GaIn3SbP2As (Cm)

GaIn3SbP2As was derived from GaAl3P3As (Pm; itself made from AlP by substitution) by replacing Al by In, then replacing 33.3% of the P by Sb in an ordered pattern.

Structure relaxed by r2SCAN in the program VASP. Also run on that structure: the hybrid HSE06 (VASP). Relaxed separately: PBEsol (VASP).

Computing times, on virtual CPUs of a shared Intel Xeon server
Method | k-points | One run
r2SCAN (VASP) | 5×5×4 | 3.5 min on 16 CPUs
PBEsol (VASP) | 5×5×4 | 3.2 min on 8 CPUs
OFR2 (VASP) | 5×5×4 | 3.9 min on 8 CPUs
HSE06 (VASP) | 3×3×2 | 13 min on 16 CPUs
One run is the wall time to compute the 16-atom cell from scratch, at fixed geometry with those k-points, plus any analysis of its bands, orbitals and charges, which differs between methods.

Spin-orbit coupling is left out of the properties listed below, though the crystal holds Sb. The formation energy's elemental references include orthorhombic P.

Monoclinic, Cm (No. 8), with a = 14.713 Å, b = 8.503 Å, c = 8.496 Å, β = 125.1°
In 2a (0.5026, 0, 0.514), 2a (0.0013, 0, 0.488), 2a (0.0061, 0, 0.017), 2a (0.5067, 0, 0.995), 4b (0.2452, 0.237, 0.490)
Sb 2a (0.3665, 0, 0.117), 2a (0.8735, 0, 0.624)
P 2a (0.8644, 0, 0.114), 4b (0.1299, 0.250, 0.119), 2a (0.3750, 0, 0.626)
Ga 4b (0.2466, 0.262, 0.002)
As 4b (0.1303, 0.250, 0.641)

Ga has 1 As at 2.51, 2 P at 2.43 to 2.47 and 1 Sb at 2.65 Å.

Property | Method and value
Band gap (eV) | r2SCAN gives 0.09, HSE06 gives 0.42, PBEsol gives 0.00
Formation energy (eV/atom) | r2SCAN gives −0.302, PBEsol gives −0.147
Volume per atom (Å³) | r2SCAN gives 27.16, PBEsol gives 26.85

The r2SCAN gap is so narrow that the bands may be crossed or inverted.

At 0 K, the machine-learned potential MACE-MPA-0+D3(BJ) finds no imaginary vibration at the zone centre. Its r2SCAN energy of mixing from GaIn3P3As and GaIn3Sb3As in the Pm structure is +32 meV/atom.